Relaxed structures: Ba2ZrSnO6

In Ba2ZrSnO6, one Sn atom in 4 was replaced by V or Bi. All runs used one cell of 40 atoms, in which the atoms and the lattice relaxed.

V substituting for Sn in Ba2ZrSnO6 (P4/mmm), 1 in 4, spin-polarized, relaxed in PBE (VASP):
{"group": "I4/mmm", "cell": {"a": 11.836, "c": 8.394}, "sites": [["Ba", "16n", 0, 0.2486, 0.2523], ["O", "4d", 0, 0.5, 0.25], ["O", "4e", 0, 0, 0.272], ["O", "8f", 0.25, 0.25, 0.25], ["O", "8h", 0.1223, 0.1223, 0.5], ["O", "8h", 0.1233, 0.1233, 0], ["O", "16l", 0.1246, 0.375, 0.5], ["Sn", "2a", 0, 0, 0], ["Sn", "4c", 0, 0.5, 0], ["V", "2b", 0, 0, 0.5], ["Zr", "8h", 0.2473, 0.2473, 0.5]]}

Bi substituting for Sn in Ba2ZrSnO6 (P4/mmm), 1 in 4, relaxed in PBE (VASP):
{"group": "I4/mmm", "cell": {"a": 11.98, "c": 8.509}, "sites": [["Ba", "16n", 0, 0.2524, 0.2501], ["Bi", "2b", 0, 0, 0.5], ["O", "4d", 0, 0.5, 0.25], ["O", "4e", 0, 0, 0.2413], ["O", "8f", 0.25, 0.25, 0.25], ["O", "8h", 0.1246, 0.1246, 0], ["O", "8h", 0.1306, 0.1306, 0.5], ["O", "16l", 0.1233, 0.3749, 0], ["Sn", "2a", 0, 0, 0], ["Sn", "4c", 0, 0.5, 0], ["Zr", "8h", 0.2474, 0.2474, 0]]}
